Relaxed structures: TiRuAl2

Biaxial strain was applied to TiRuAl2 in the (111) plane. Positive strain is tensile. The atoms and the rest of the lattice relaxed, so that the only stress is the imposed one.

TiRuAl2 (F-43m), relaxed in HSE06 (VASP):
{"group": "F-43m", "cell": {"a": 6.09}, "sites": [["Al", "4b", 0, 0, 0.5], ["Al", "4d", 0.25, 0.25, 0.75], ["Ru", "4c", 0.25, 0.25, 0.25], ["Ti", "4a", 0, 0, 0]]}

TiRuAl2 (F-43m), +0.75% biaxial strain in the (111) plane, relaxed in HSE06 (VASP):
{"group": "R3m", "cell": {"a": 4.339, "c": 10.507}, "sites": [["Al", "3a", 0, 0, 0.4998], ["Al", "3a", 0, 0, 0.7499], ["Ru", "3a", 0, 0, 0.2497], ["Ti", "3a", 0, 0, 0.0006]]}

TiRuAl2 (F-43m), +0.75% biaxial strain in the (111) plane, relaxed in PBEsol (Quantum ESPRESSO):
{"group": "R3m", "cell": {"a": 4.342, "c": 10.513}, "sites": [["Al", "3a", 0, 0, 0.4998], ["Al", "3a", 0, 0, 0.75], ["Ru", "3a", 0, 0, 0.2497], ["Ti", "3a", 0, 0, 0.0006]]}

TiRuAl2 (F-43m), +0.75% biaxial strain in the (111) plane, relaxed in r2SCAN (VASP):
{"group": "R3m", "cell": {"a": 4.358, "c": 10.555}, "sites": [["Al", "3a", 0, 0, 0.4998], ["Al", "3a", 0, 0, 0.7499], ["Ru", "3a", 0, 0, 0.2498], ["Ti", "3a", 0, 0, 0.0005]]}

TiRuAl2 (F-43m), +1.5% biaxial strain in the (111) plane, relaxed in HSE06 (VASP):
{"group": "R3m", "cell": {"a": 4.371, "c": 10.469}, "sites": [["Al", "3a", 0, 0, 0.2502], ["Al", "3a", 0, 0, 0.5005], ["Ru", "3a", 0, 0, 0.7505], ["Ti", "3a", 0, 0, 0.9988]]}

TiRuAl2 (F-43m), +1.5% biaxial strain in the (111) plane, relaxed in PBEsol (Quantum ESPRESSO):
{"group": "R3m", "cell": {"a": 4.374, "c": 10.473}, "sites": [["Al", "3a", 0, 0, 0.4995], ["Al", "3a", 0, 0, 0.7499], ["Ru", "3a", 0, 0, 0.2493], ["Ti", "3a", 0, 0, 0.0012]]}

TiRuAl2 (F-43m), +1.5% biaxial strain in the (111) plane, relaxed in r2SCAN (VASP):
{"group": "R3m", "cell": {"a": 4.391, "c": 10.516}, "sites": [["Al", "3a", 0, 0, 0.4995], ["Al", "3a", 0, 0, 0.7498], ["Ru", "3a", 0, 0, 0.2495], ["Ti", "3a", 0, 0, 0.0011]]}

TiRuAl2 (F-43m), +2.25% biaxial strain in the (111) plane, relaxed in HSE06 (VASP):
{"group": "R3m", "cell": {"a": 4.403, "c": 10.433}, "sites": [["Al", "3a", 0, 0, 0.4993], ["Al", "3a", 0, 0, 0.7498], ["Ru", "3a", 0, 0, 0.2492], ["Ti", "3a", 0, 0, 0.0018]]}

TiRuAl2 (F-43m), +2.25% biaxial strain in the (111) plane, relaxed in PBEsol (Quantum ESPRESSO):
{"group": "R3m", "cell": {"a": 4.407, "c": 10.435}, "sites": [["Al", "3a", 0, 0, 0.4993], ["Al", "3a", 0, 0, 0.7499], ["Ru", "3a", 0, 0, 0.249], ["Ti", "3a", 0, 0, 0.0018]]}

TiRuAl2 (F-43m), +2.25% biaxial strain in the (111) plane, relaxed in r2SCAN (VASP):
{"group": "R3m", "cell": {"a": 4.423, "c": 10.479}, "sites": [["Al", "3a", 0, 0, 0.4993], ["Al", "3a", 0, 0, 0.7498], ["Ru", "3a", 0, 0, 0.2492], ["Ti", "3a", 0, 0, 0.0017]]}

TiRuAl2 (F-43m), +2.25% biaxial strain in the (111) plane, other dimensions held, relaxed in HSE06 (VASP):
{"group": "R3m", "cell": {"a": 4.403, "c": 10.548}, "sites": [["Al", "3a", 0, 0, 0.4995], ["Al", "3a", 0, 0, 0.7499], ["Ru", "3a", 0, 0, 0.2494], ["Ti", "3a", 0, 0, 0.0013]]}

TiRuAl2 (F-43m), +2.25% biaxial strain in the (111) plane, other dimensions held, relaxed in PBEsol (Quantum ESPRESSO):
{"group": "R3m", "cell": {"a": 4.407, "c": 10.556}, "sites": [["Al", "3a", 0, 0, 0.4995], ["Al", "3a", 0, 0, 0.75], ["Ru", "3a", 0, 0, 0.2493], ["Ti", "3a", 0, 0, 0.0013]]}

TiRuAl2 (F-43m), +2.25% biaxial strain in the (111) plane, other dimensions held, relaxed in r2SCAN (VASP):
{"group": "R3m", "cell": {"a": 4.423, "c": 10.596}, "sites": [["Al", "3a", 0, 0, 0.4995], ["Al", "3a", 0, 0, 0.7499], ["Ru", "3a", 0, 0, 0.2494], ["Ti", "3a", 0, 0, 0.0012]]}
